Relaxed structures: MgSiO3

Films of MgSiO3 with (110) faces were cut to different thicknesses. Each has the bulk's composition, and bare surfaces. The in-plane lattice was held at the bulk's, and all atoms relaxed.

MgSiO3 (Cmcm), relaxed in r2SCAN+rVV10:
{"group": "Cmcm", "cell": {"a": 2.68, "b": 9.068, "c": 6.643}, "sites": [["Mg", "4c", 0, 0.2596, 0.75], ["O", "4c", 0, 0.0728, 0.25], ["O", "8f", 0, 0.3735, 0.0559], ["Si", "4a", 0, 0, 0]]}

The (110) surface of MgSiO3 (Cmcm), 5.2 Å film, relaxed in HSE06:
20
Lattice="6.6458 0 0 0 4.7359 0 0 0 17.5095" pbc="T T F"
O 0 4.041 6.614
O 3.323 4.041 6.614
O 1.661 1.121 7.013
O 4.984 1.121 7.013
Mg 1.661 3.095 7.096
Mg 4.984 3.095 7.096
Si 0 0.679 7.516
Si 3.323 0.679 7.516
O 0 2.24 8.42
O 3.323 2.24 8.42
O 0 0.04 9.089
O 3.323 0.04 9.089
Si 0 1.602 9.993
Si 3.323 1.602 9.993
Mg 1.661 3.921 10.414
Mg 4.984 3.921 10.414
O 1.661 1.16 10.496
O 4.984 1.16 10.496
O 0 2.976 10.896
O 3.323 2.976 10.896

The (110) surface of MgSiO3 (Cmcm), 5.2 Å film, relaxed in PBEsol:
20
Lattice="6.6684 0 0 0 4.7512 0 0 0 17.5095" pbc="T T F"
O 0 4.048 6.6
O 3.334 4.048 6.6
O 1.667 1.124 7.005
O 5.001 1.124 7.005
Mg 1.667 3.106 7.111
Mg 5.001 3.106 7.111
Si 0 0.677 7.507
Si 3.334 0.677 7.507
O 0 2.256 8.417
O 3.334 2.256 8.417
O 0 0.032 9.092
O 3.334 0.032 9.092
Si 0 1.611 10.003
Si 3.334 1.611 10.003
Mg 1.667 3.933 10.399
Mg 5.001 3.933 10.398
O 1.667 1.164 10.504
O 5.001 1.164 10.504
O 0 2.991 10.909
O 3.334 2.991 10.909

The (110) surface of MgSiO3 (Cmcm), 5.2 Å film, relaxed in r2SCAN:
20
Lattice="6.6562 0 0 0 4.7404 0 0 0 17.5095" pbc="T T F"
O 0 4.039 6.609
O 3.328 4.039 6.609
O 1.664 1.118 7.016
O 4.992 1.118 7.016
Mg 1.664 3.094 7.108
Mg 4.992 3.094 7.108
Si 0 0.674 7.511
Si 3.328 0.674 7.511
O 0 2.246 8.421
O 3.328 2.246 8.421
O 0 0.036 9.088
O 3.328 0.036 9.088
Si 0 1.609 9.998
Si 3.328 1.609 9.998
Mg 1.664 3.929 10.402
Mg 4.992 3.929 10.402
O 1.664 1.165 10.494
O 4.992 1.165 10.494
O 0 2.984 10.9
O 3.328 2.984 10.9

The (110) surface of MgSiO3 (Cmcm), 5.2 Å film, relaxed in r2SCAN+rVV10:
20
Lattice="6.6435 0 0 0 4.7279 0 0 0 17.5095" pbc="T T F"
O 0 4.026 6.607
O 3.322 4.026 6.607
O 1.661 1.116 7.018
O 4.983 1.116 7.018
Mg 1.661 3.088 7.113
Mg 4.983 3.088 7.113
Si 0 0.672 7.511
Si 3.322 0.672 7.511
O 0 2.244 8.423
O 3.322 2.244 8.423
O 0 0.033 9.086
O 3.322 0.033 9.086
Si 0 1.605 9.999
Si 3.322 1.605 9.999
Mg 1.661 3.917 10.396
Mg 4.983 3.917 10.396
O 1.661 1.161 10.492
O 4.983 1.161 10.492
O 0 2.978 10.902
O 3.322 2.978 10.902

The (110) surface of MgSiO3 (Cmcm), 7.7 Å film, relaxed in HSE06:
30
Lattice="6.6458 0 0 0 4.7359 0 0 0 20.0912" pbc="T T F"
O 0.129 4.014 6.536
O 3.194 4.014 6.536
Mg 4.984 3.139 6.955
O 1.661 1.07 7.173
Mg 1.661 2.977 7.188
Si 0.067 0.52 7.637
Si 3.256 0.52 7.637
O 4.984 0.175 7.751
O 3.607 2.119 8.275
O 6.362 2.119 8.275
O 0.335 4.728 9.221
O 2.987 4.728 9.221
Mg 4.984 3.931 9.645
O 1.661 2.001 9.848
Si 0 1.52 10.046
Si 3.323 1.52 10.046
O 4.984 1.04 10.243
Mg 1.661 3.845 10.446
O 3.658 3.049 10.87
O 6.31 3.049 10.87
O 0.284 0.922 11.816
O 3.039 0.922 11.816
O 1.661 2.865 12.34
Si 3.39 2.52 12.454
Si 6.579 2.52 12.454
Mg 4.984 0.064 12.903
O 4.984 1.97 12.918
Mg 1.661 4.637 13.136
O 3.452 3.763 13.555
O 6.517 3.763 13.555

The (110) surface of MgSiO3 (Cmcm), 7.7 Å film, relaxed in PBEsol:
30
Lattice="6.6684 0 0 0 4.7512 0 0 0 20.0912" pbc="T T F"
O 0.146 4.013 6.539
O 3.188 4.013 6.539
Mg 5.001 3.158 6.923
O 1.667 1.094 7.159
Mg 1.667 2.999 7.32
Si 0.072 0.531 7.616
Si 3.262 0.531 7.616
O 5.001 0.209 7.711
O 3.619 2.145 8.29
O 6.384 2.145 8.29
O 0.337 4.737 9.211
O 2.997 4.737 9.211
Mg 5.001 3.924 9.614
O 1.667 2.027 9.838
Si 0 1.525 10.046
Si 3.334 1.525 10.046
O 5.001 1.024 10.253
Mg 1.667 3.878 10.477
O 3.672 3.065 10.881
O 6.331 3.065 10.881
O 0.284 0.905 11.801
O 3.05 0.905 11.801
O 1.667 2.842 12.38
Si 3.406 2.52 12.475
Si 6.596 2.52 12.475
Mg 5.001 0.052 12.772
O 5.001 1.957 12.933
Mg 1.667 4.644 13.168
O 3.48 3.789 13.552
O 6.522 3.789 13.552

The (110) surface of MgSiO3 (Cmcm), 7.7 Å film, relaxed in r2SCAN:
30
Lattice="6.6562 0 0 0 4.7404 0 0 0 20.0912" pbc="T T F"
O 0.139 4.012 6.539
O 3.189 4.012 6.539
Mg 4.992 3.145 6.938
O 1.664 1.082 7.174
Mg 1.664 2.987 7.257
Si 0.069 0.526 7.627
Si 3.259 0.526 7.627
O 4.992 0.189 7.733
O 3.614 2.132 8.284
O 6.37 2.132 8.284
O 0.337 4.731 9.214
O 2.991 4.731 9.214
Mg 4.992 3.921 9.629
O 1.664 2.014 9.845
Si 0 1.522 10.046
Si 3.328 1.522 10.046
O 4.992 1.029 10.246
Mg 1.664 3.863 10.462
O 3.665 3.053 10.877
O 6.319 3.053 10.877
O 0.286 0.912 11.807
O 3.042 0.912 11.807
O 1.664 2.854 12.358
Si 3.397 2.518 12.464
Si 6.588 2.518 12.464
Mg 4.992 0.057 12.834
O 4.992 1.961 12.917
Mg 1.664 4.639 13.153
O 3.467 3.772 13.552
O 6.517 3.772 13.552

The (110) surface of MgSiO3 (Cmcm), 7.7 Å film, relaxed in r2SCAN+rVV10:
30
Lattice="6.6435 0 0 0 4.7279 0 0 0 20.0912" pbc="T T F"
O 0.148 3.998 6.551
O 3.174 3.998 6.551
Mg 4.983 3.144 6.925
O 1.661 1.094 7.178
Mg 1.661 2.99 7.334
Si 0.07 0.532 7.625
Si 3.251 0.532 7.625
O 4.983 0.207 7.718
O 3.611 2.137 8.301
O 6.354 2.137 8.301
O 0.339 4.717 9.209
O 2.983 4.717 9.209
Mg 4.983 3.896 9.609
O 1.661 2.022 9.841
Si 0 1.518 10.046
Si 3.322 1.518 10.046
O 4.983 1.014 10.25
Mg 1.661 3.868 10.482
O 3.66 3.047 10.882
O 6.305 3.047 10.882
O 0.289 0.898 11.79
O 3.033 0.898 11.79
O 1.661 2.829 12.373
Si 3.392 2.503 12.467
Si 6.573 2.503 12.467
Mg 4.983 0.046 12.757
O 4.983 1.941 12.913
Mg 1.661 4.619 13.166
O 3.469 3.765 13.541
O 6.496 3.765 13.541

The (110) surface of MgSiO3 (Cmcm), 10.3 Å film, relaxed in HSE06:
40
Lattice="6.6458 0 0 0 4.7359 0 0 0 22.673" pbc="T T F"
Mg 4.984 3.195 6.574
O 0.062 4.121 6.691
O 3.261 4.121 6.691
O 4.984 1.184 6.768
O 1.661 1.372 7.093
Si 0.022 0.814 7.507
Si 3.301 0.814 7.507
Mg 1.661 3.248 7.725
O 3.638 2.248 8.495
O 6.331 2.248 8.495
O 0.292 0.056 9.071
O 3.03 0.056 9.071
Mg 4.984 3.668 9.488
O 1.661 2.084 9.86
Si 0.017 1.514 10.061
Si 3.306 1.514 10.061
O 4.984 0.876 10.226
Mg 1.661 3.909 10.625
O 3.681 3.001 11.008
O 6.288 3.001 11.008
O 0.358 0.8 11.664
O 2.965 0.8 11.664
Mg 4.984 4.627 12.048
O 1.661 2.925 12.447
Si 3.34 2.287 12.612
Si 6.628 2.287 12.612
O 4.984 1.717 12.813
Mg 1.661 0.133 13.185
O 3.615 3.745 13.602
O 6.353 3.745 13.602
O 0.315 1.553 14.178
O 3.008 1.553 14.178
Mg 4.984 0.553 14.948
Si 3.345 2.987 15.166
Si 6.624 2.987 15.166
O 4.984 2.429 15.58
O 1.661 2.617 15.905
O 3.385 4.416 15.982
O 6.584 4.416 15.982
Mg 1.661 0.606 16.099

The (110) surface of MgSiO3 (Cmcm), 10.3 Å film, relaxed in PBEsol:
40
Lattice="6.6684 0 0 0 4.7512 0 0 0 22.673" pbc="T T F"
Mg 5.001 3.191 6.575
O 5.001 1.166 6.738
O 0.07 4.115 6.675
O 3.265 4.115 6.675
O 1.667 1.369 7.077
Si 0.023 0.803 7.488
Si 3.311 0.803 7.488
Mg 1.667 3.245 7.741
O 3.654 2.254 8.479
O 6.349 2.254 8.479
O 0.297 0.046 9.068
O 3.037 0.046 9.068
Mg 5.001 3.685 9.469
O 1.667 2.098 9.847
Si 0.016 1.518 10.055
Si 3.318 1.518 10.055
O 5.001 0.876 10.222
Mg 1.667 3.932 10.626
O 3.695 3.017 11.006
O 6.308 3.017 11.006
O 0.361 0.796 11.667
O 2.973 0.796 11.667
Mg 5.001 4.632 12.047
O 1.667 2.937 12.451
Si 3.35 2.295 12.618
Si 6.652 2.295 12.618
O 5.001 1.715 12.826
Mg 1.667 0.128 13.204
O 3.631 3.768 13.605
O 6.371 3.768 13.605
O 0.32 1.559 14.194
O 3.015 1.559 14.194
Mg 5.001 0.568 14.932
Si 3.357 3.01 15.185
Si 6.645 3.01 15.185
O 5.001 2.444 15.596
O 1.667 2.647 15.934
O 3.404 4.449 15.998
O 6.599 4.449 15.998
Mg 1.667 0.623 16.098

The (110) surface of MgSiO3 (Cmcm), 10.3 Å film, relaxed in r2SCAN:
40
Lattice="6.6562 0 0 0 4.7404 0 0 0 22.673" pbc="T T F"
Mg 4.992 3.197 6.564
O 0.066 4.12 6.686
O 3.262 4.12 6.686
O 4.992 1.182 6.753
O 1.664 1.377 7.089
Si 0.025 0.812 7.496
Si 3.303 0.812 7.496
Mg 1.664 3.249 7.749
O 3.646 2.251 8.49
O 6.338 2.251 8.49
O 0.299 0.055 9.068
O 3.029 0.055 9.068
Mg 4.992 3.672 9.476
O 1.664 2.095 9.856
Si 0.017 1.516 10.058
Si 3.311 1.516 10.058
O 4.992 0.874 10.223
Mg 1.664 3.924 10.631
O 3.689 3.006 11.009
O 6.295 3.006 11.009
O 0.361 0.798 11.664
O 2.967 0.798 11.664
Mg 4.992 4.621 12.042
O 1.664 2.931 12.45
Si 3.345 2.288 12.615
Si 6.639 2.288 12.615
O 4.992 1.709 12.817
Mg 1.664 0.133 13.197
O 3.627 3.75 13.605
O 6.357 3.75 13.605
O 0.318 1.554 14.183
O 3.01 1.554 14.183
Mg 4.992 0.555 14.924
Si 3.353 2.992 15.176
Si 6.632 2.992 15.176
O 4.992 2.428 15.584
O 1.664 2.623 15.92
O 3.394 4.425 15.986
O 6.59 4.425 15.986
Mg 1.664 0.608 16.109

The (110) surface of MgSiO3 (Cmcm), 10.3 Å film, relaxed in r2SCAN+rVV10:
40
Lattice="6.6435 0 0 0 4.7279 0 0 0 22.673" pbc="T T F"
Mg 4.983 3.194 6.559
O 0.069 4.108 6.691
O 3.253 4.108 6.691
O 4.983 1.181 6.754
O 1.661 1.38 7.094
Si 0.025 0.814 7.499
Si 3.296 0.814 7.499
Mg 1.661 3.246 7.772
O 3.642 2.248 8.495
O 6.324 2.248 8.495
O 0.302 0.053 9.07
O 3.02 0.053 9.07
Mg 4.983 3.663 9.469
O 1.661 2.097 9.857
Si 0.017 1.514 10.059
Si 3.305 1.514 10.059
O 4.983 0.871 10.223
Mg 1.661 3.924 10.639
O 3.685 3.001 11.011
O 6.28 3.001 11.011
O 0.363 0.793 11.662
O 2.959 0.793 11.662
Mg 4.983 4.599 12.034
O 1.661 2.924 12.45
Si 3.338 2.281 12.614
Si 6.627 2.281 12.614
O 4.983 1.698 12.816
Mg 1.661 0.132 13.204
O 3.623 3.741 13.603
O 6.342 3.741 13.603
O 0.32 1.546 14.178
O 3.002 1.546 14.178
Mg 4.983 0.548 14.901
Si 3.347 2.981 15.174
Si 6.618 2.981 15.174
O 4.983 2.415 15.578
O 1.661 2.614 15.919
O 3.391 4.414 15.982
O 6.574 4.414 15.982
Mg 1.661 0.6 16.114
